Relaxed structures: Sn2GeSi5

One point defect at a time was put into Sn2GeSi5: Si vacancy (next to 4 Sn); Sn-on-Ge antisite. The perfect cell has 32 atoms. Its lattice was held, and the atoms relaxed.

Sn2GeSi5 (R3m), relaxed in PBEsol (VASP):
{"group": "R3m", "cell": {"a": 4.057, "c": 39.897}, "sites": [["Ge", "3a", 0, 0, 0.3749], ["Si", "3a", 0, 0, 0.1195], ["Si", "3a", 0, 0, 0.4353], ["Si", "3a", 0, 0, 0.6308], ["Si", "3a", 0, 0, 0.6894], ["Si", "3a", 0, 0, 0.8754], ["Sn", "3a", 0, 0, 0.1846], ["Sn", "3a", 0, 0, 0.94]]}

A neutral Si vacancy (next to 4 Sn) in Sn2GeSi5 (R3m), 32-atom cell, relaxed in PBEsol (VASP):
{"group": "R3m", "cell": {"a": 8.113, "c": 39.897}, "sites": [["Ge", "3a", 0, 0, 0.8748], ["Ge", "9b", 0.1669, 0.3337, 0.2084], ["Si", "3a", 0, 0, 0.1307], ["Si", "3a", 0, 0, 0.1894], ["Si", "3a", 0, 0, 0.6205], ["Si", "3a", 0, 0, 0.9366], ["Si", "9b", 0.0001, 0.5001, 0.9358], ["Si", "9b", 0.0021, 0.501, 0.1888], ["Si", "9b", 0.0152, 0.5076, 0.1298], ["Si", "9b", 0.1678, 0.3356, 0.9539], ["Si", "9b", 0.1699, 0.3397, 0.7085], ["Sn", "3a", 0, 0, 0.4294], ["Sn", "3a", 0, 0, 0.6861], ["Sn", "9b", 0.0043, 0.5021, 0.44], ["Sn", "9b", 0.1863, 0.3726, 0.0204]]}

A neutral Sn-on-Ge antisite in Sn2GeSi5 (R3m), 32-atom cell, relaxed in PBEsol (VASP):
{"group": "R3m", "cell": {"a": 8.113, "c": 39.897}, "sites": [["Ge", "9b", 0.1668, 0.3335, 0.7084], ["Si", "3a", 0, 0, 0.1197], ["Si", "3a", 0, 0, 0.4382], ["Si", "3a", 0, 0, 0.6308], ["Si", "3a", 0, 0, 0.6894], ["Si", "3a", 0, 0, 0.8747], ["Si", "9b", 0.0002, 0.5001, 0.8757], ["Si", "9b", 0.004, 0.502, 0.6301], ["Si", "9b", 0.0149, 0.5074, 0.6884], ["Si", "9b", 0.1669, 0.3337, 0.7688], ["Si", "9b", 0.1673, 0.3346, 0.4535], ["Sn", "3a", 0, 0, 0.1848], ["Sn", "3a", 0, 0, 0.3742], ["Sn", "3a", 0, 0, 0.9383], ["Sn", "9b", 0.0001, 0.5001, 0.1849], ["Sn", "9b", 0.0002, 0.5001, 0.9402]]}
